Relaxed structures: TaCu

In TaCu, every Cu atom was replaced by Al, Co or Ni. Each began in the structure of TaCu, and the atoms and the lattice relaxed within its symmetry.

TaCu (Pm-3m), unstable to distortion according to a learned potential, relaxed in SG4 (VASP):
{"group": "Pm-3m", "cell": {"a": 3.086}, "sites": [["Cu", "1b", 0.5, 0.5, 0.5], ["Ta", "1a", 0, 0, 0]]}

TaCu (Pm-3m), unstable to distortion according to a learned potential, relaxed in HISS (our DFT code):
{"group": "Pm-3m", "cell": {"a": 3.098}, "sites": [["Cu", "1b", 0.5, 0.5, 0.5], ["Ta", "1a", 0, 0, 0]]}

TaCu (Pm-3m), unstable to distortion according to a learned potential, relaxed in optB88-vdW (SIESTA):
{"group": "Pm-3m", "cell": {"a": 3.111}, "sites": [["Cu", "1b", 0.5, 0.5, 0.5], ["Ta", "1a", 0, 0, 0]]}

TaAl (Pm-3m), unstable to distortion according to a learned potential, relaxed in r2SCAN (our DFT code):
{"group": "Pm-3m", "cell": {"a": 3.208}, "sites": [["Al", "1b", 0.5, 0.5, 0.5], ["Ta", "1a", 0, 0, 0]]}

TaAl (Pm-3m), unstable to distortion according to a learned potential, relaxed in LDA (GPAW):
{"group": "Pm-3m", "cell": {"a": 3.171}, "sites": [["Al", "1b", 0.5, 0.5, 0.5], ["Ta", "1a", 0, 0, 0]]}

TaAl (Pm-3m), unstable to distortion according to a learned potential, relaxed in MS2 (GPAW):
{"group": "Pm-3m", "cell": {"a": 3.198}, "sites": [["Al", "1b", 0.5, 0.5, 0.5], ["Ta", "1a", 0, 0, 0]]}

TaAl (Pm-3m), unstable to distortion according to a learned potential, relaxed in HISS (our DFT code):
{"group": "Pm-3m", "cell": {"a": 3.2}, "sites": [["Al", "1b", 0.5, 0.5, 0.5], ["Ta", "1a", 0, 0, 0]]}

TaAl (Pm-3m), unstable to distortion according to a learned potential, relaxed in HSE06 (our DFT code):
{"group": "Pm-3m", "cell": {"a": 3.208}, "sites": [["Al", "1b", 0.5, 0.5, 0.5], ["Ta", "1a", 0, 0, 0]]}

TaAl (Pm-3m), unstable to distortion according to a learned potential, relaxed in optB88-vdW (SIESTA):
{"group": "Pm-3m", "cell": {"a": 3.227}, "sites": [["Al", "1b", 0.5, 0.5, 0.5], ["Ta", "1a", 0, 0, 0]]}

TaCo (Pm-3m), spin-polarized, not the ground state, relaxed in HISS (our DFT code):
{"group": "Pm-3m", "cell": {"a": 3.085}, "sites": [["Co", "1b", 0.5, 0.5, 0.5], ["Ta", "1a", 0, 0, 0]]}

TaCo (Pm-3m), spin-polarized, not the ground state, relaxed in optB88-vdW (SIESTA):
{"group": "Pm-3m", "cell": {"a": 3.073}, "sites": [["Co", "1b", 0.5, 0.5, 0.5], ["Ta", "1a", 0, 0, 0]]}

TaNi (Pm-3m), unstable to distortion according to a learned potential, relaxed in SG4 (VASP):
{"group": "Pm-3m", "cell": {"a": 3.044}, "sites": [["Ni", "1b", 0.5, 0.5, 0.5], ["Ta", "1a", 0, 0, 0]]}

TaNi (Pm-3m), unstable to distortion according to a learned potential, relaxed in HISS (our DFT code):
{"group": "Pm-3m", "cell": {"a": 3.045}, "sites": [["Ni", "1b", 0.5, 0.5, 0.5], ["Ta", "1a", 0, 0, 0]]}

TaNi (Pm-3m), unstable to distortion according to a learned potential, relaxed in optB88-vdW (SIESTA):
{"group": "Pm-3m", "cell": {"a": 3.073}, "sites": [["Ni", "1b", 0.5, 0.5, 0.5], ["Ta", "1a", 0, 0, 0]]}

TaNi (Pm-3m), held on the lattice of TaCu, spin-polarized, relaxed in r2SCAN (our DFT code):
{"group": "Pm-3m", "cell": {"a": 3.097}, "sites": [["Ni", "1b", 0.5, 0.5, 0.5], ["Ta", "1a", 0, 0, 0]]}

TaNi (Pm-3m), held on the lattice of TaCu, spin-polarized, relaxed in PBEsol (VASP):
{"group": "Pm-3m", "cell": {"a": 3.083}, "sites": [["Ni", "1b", 0.5, 0.5, 0.5], ["Ta", "1a", 0, 0, 0]]}

TaNi (Pm-3m), held on the lattice of TaCu, spin-polarized, relaxed in LDA (GPAW):
{"group": "Pm-3m", "cell": {"a": 3.054}, "sites": [["Ni", "1b", 0.5, 0.5, 0.5], ["Ta", "1a", 0, 0, 0]]}

TaNi (Pm-3m), held on the lattice of TaCu, spin-polarized, relaxed in MS2 (GPAW):
{"group": "Pm-3m", "cell": {"a": 3.078}, "sites": [["Ni", "1b", 0.5, 0.5, 0.5], ["Ta", "1a", 0, 0, 0]]}

TaNi (Pm-3m), held on the lattice of TaCu, spin-polarized, relaxed in HISS (our DFT code):
{"group": "Pm-3m", "cell": {"a": 3.098}, "sites": [["Ni", "1b", 0.5, 0.5, 0.5], ["Ta", "1a", 0, 0, 0]]}

TaNi (Pm-3m), held on the lattice of TaCu, spin-polarized, relaxed in HSE06 (our DFT code):
{"group": "Pm-3m", "cell": {"a": 3.105}, "sites": [["Ni", "1b", 0.5, 0.5, 0.5], ["Ta", "1a", 0, 0, 0]]}

TaNi (Pm-3m), held on the lattice of TaCu, spin-polarized, relaxed in optB88-vdW (SIESTA):
{"group": "Pm-3m", "cell": {"a": 3.111}, "sites": [["Ni", "1b", 0.5, 0.5, 0.5], ["Ta", "1a", 0, 0, 0]]}
